Relaxed structures: Sc6ZrS8

One point defect at a time was put into Sc6ZrS8: Zr-on-Sc antisite; S interstitial; N interstitial. The perfect cell has 30 atoms. Its lattice was held, and the atoms relaxed.

A neutral Zr-on-Sc antisite in Sc6ZrS8 (Fm-3m), 30-atom cell, relaxed in r2SCAN:
{"group": "Pmmm", "cell": {"a": 7.334, "b": 7.334, "c": 10.372}, "sites": [["S", "2q", 0, 0, 0.2524], ["S", "2r", 0, 0.5, 0.2507], ["S", "2s", 0.5, 0, 0.2526], ["S", "2t", 0.5, 0.5, 0.2455], ["S", "4y", 0.2521, 0.2559, 0], ["S", "4z", 0.2462, 0.2467, 0.5], ["Sc", "8A", 0.253, 0.2496, 0.2498], ["Sc", "1d", 0.5, 0, 0.5], ["Sc", "1e", 0, 0.5, 0], ["Sc", "1g", 0, 0.5, 0.5], ["Zr", "1a", 0, 0, 0], ["Zr", "1b", 0.5, 0, 0], ["Zr", "1h", 0.5, 0.5, 0.5]]}

A neutral Zr-on-Sc antisite in Sc6ZrS8 (Fm-3m), 30-atom cell, relaxed in PBEsol:
{"group": "Pmmm", "cell": {"a": 7.242, "b": 7.242, "c": 10.242}, "sites": [["S", "2q", 0, 0, 0.2548], ["S", "2r", 0, 0.5, 0.2506], ["S", "2s", 0.5, 0, 0.2526], ["S", "2t", 0.5, 0.5, 0.2438], ["S", "4y", 0.2543, 0.2581, 0], ["S", "4z", 0.2443, 0.2447, 0.5], ["Sc", "8A", 0.2522, 0.2495, 0.2496], ["Sc", "1d", 0.5, 0, 0.5], ["Sc", "1e", 0, 0.5, 0], ["Sc", "1g", 0, 0.5, 0.5], ["Zr", "1a", 0, 0, 0], ["Zr", "1b", 0.5, 0, 0], ["Zr", "1h", 0.5, 0.5, 0.5]]}

A neutral S interstitial in Sc6ZrS8 (Fm-3m), 30-atom cell, relaxed in r2SCAN:
31
Lattice="0 -5.1862 -5.1862 0 -5.1862 5.1862 -10.3724 0 0" pbc="T T T"
S -5.075 -5.266 -2.84
Sc -7.656 -5.139 -2.701
S -10.244 -5.228 -2.606
Sc -5.175 -2.674 -2.595
S -2.556 -2.645 -2.625
Sc -2.522 -5.221 -2.516
Zr -5.24 -4.955 -0.315
Sc -7.81 -7.744 -0.073
S -7.852 -5.136 -0.133
Sc -7.656 -2.568 -0.131
Sc -2.678 -7.999 -0.023
S -0.011 -7.791 -0.042
S -5.331 -7.413 0.035
S -2.603 -5.301 0.031
Sc -2.522 -2.754 -0.049
S -10.244 -2.664 -0.042
S -5.075 -2.43 -0.004
S -2.138 -0.256 0.173
S -5.331 -5.305 2.143
Sc -10.312 -7.816 2.546
S -7.755 -7.759 2.489
Sc -7.81 -5.196 2.474
S -0.011 -5.228 2.521
S -7.693 -2.587 2.503
S -2.465 -2.626 2.542
Sc -10.277 -2.64 2.557
Sc -2.678 -5.246 2.729
Sc -5.101 -2.797 2.713
S -4.313 -4.462 4.378
Zr -10.078 -5.218 5.134
S -7.526 -5.15 5.067

A neutral S interstitial in Sc6ZrS8 (Fm-3m), 30-atom cell, relaxed in PBEsol:
31
Lattice="0 -5.1212 -5.1212 0 -5.1212 5.1212 -10.2424 0 0" pbc="T T T"
S -5.015 -5.207 -2.829
Sc -7.569 -5.085 -2.679
S -10.121 -5.16 -2.565
Sc -5.095 -2.651 -2.553
S -2.519 -2.616 -2.588
Sc -2.487 -5.159 -2.477
Zr -5.151 -4.894 -0.309
Sc -7.716 -7.649 -0.079
S -7.756 -5.068 -0.136
Sc -7.569 -2.524 -0.118
Sc -2.636 -7.894 -0.019
S -0.019 -7.661 -0.044
S -5.255 -7.341 0.046
S -2.546 -5.247 0.043
Sc -2.487 -2.727 -0.045
S -10.121 -2.639 -0.044
S -5.015 -2.374 0.003
S -2.144 -0.253 0.17
S -5.255 -5.25 2.137
Sc -7.716 -5.125 2.445
Sc -10.184 -7.717 2.513
S -7.651 -7.664 2.46
S -0.019 -5.159 2.457
Sc -10.148 -2.606 2.523
S -7.596 -2.554 2.471
S -2.442 -2.599 2.517
Sc -2.636 -5.185 2.69
Sc -5.038 -2.74 2.658
S -4.284 -4.428 4.345
S -7.409 -5.082 4.999
Zr -9.963 -5.135 5.053

A neutral N interstitial in Sc6ZrS8 (Fm-3m), 30-atom cell, relaxed in r2SCAN:
31
Lattice="0 -5.1862 -5.1862 0 -5.1862 5.1862 -10.3724 0 0" pbc="T T T"
S -2.586 -7.729 -2.595
Sc -0.004 -7.673 -2.613
S -7.774 -7.643 -2.598
Sc -7.773 -5.051 -2.602
S -5.205 -5.097 -2.582
Sc -2.624 -5.142 -2.564
S -0.01 -5.085 -2.563
Sc -5.192 -7.66 -2.306
S -2.548 -10.36 0
Zr -10.309 -10.285 0
S -7.693 -10.224 0
S -4.733 -8.582 0
Sc -2.366 -7.797 0
Sc -7.815 -7.66 0
S -10.298 -7.632 0
N -5.733 -7.172 0
S -2.646 -5.167 0
Zr -5.306 -5.101 0
S -7.898 -5 0
S -10.36 -2.551 0
S -5.177 -2.48 0
Sc -2.524 -2.523 0
Sc -7.84 -2.379 0
Sc -5.192 -7.66 2.306
S -2.586 -7.729 2.595
Sc -0.004 -7.673 2.613
S -7.774 -7.643 2.598
Sc -7.773 -5.051 2.602
S -5.205 -5.097 2.582
Sc -2.624 -5.142 2.564
S -0.01 -5.085 2.563

A neutral N interstitial in Sc6ZrS8 (Fm-3m), 30-atom cell, relaxed in PBEsol:
31
Lattice="0 -5.1212 -5.1212 0 -5.1212 5.1212 -10.2424 0 0" pbc="T T T"
S -2.559 -7.631 -2.561
Sc -0.008 -7.576 -2.576
S -7.676 -7.544 -2.565
Sc -7.69 -4.986 -2.576
S -5.14 -5.028 -2.565
Sc -2.576 -5.075 -2.538
S -0.01 -5.019 -2.508
Sc -5.124 -7.556 -2.263
Zr -10.169 -10.153 0
S -2.531 -10.233 0
S -7.568 -10.094 0
S -4.663 -8.547 0
Sc -2.348 -7.683 0
Sc -7.709 -7.551 0
S -10.17 -7.517 0
N -5.625 -7.105 0
S -2.611 -5.1 0
Zr -5.267 -5.027 0
S -7.838 -4.943 0
S -10.229 -2.533 0
Sc -2.505 -2.507 0
Sc -7.726 -2.358 0
S -5.11 -2.422 0
Sc -5.124 -7.556 2.263
Sc -2.576 -5.075 2.538
S -0.01 -5.019 2.508
S -2.559 -7.631 2.561
Sc -0.008 -7.576 2.576
S -7.676 -7.544 2.565
Sc -7.69 -4.986 2.576
S -5.14 -5.028 2.565
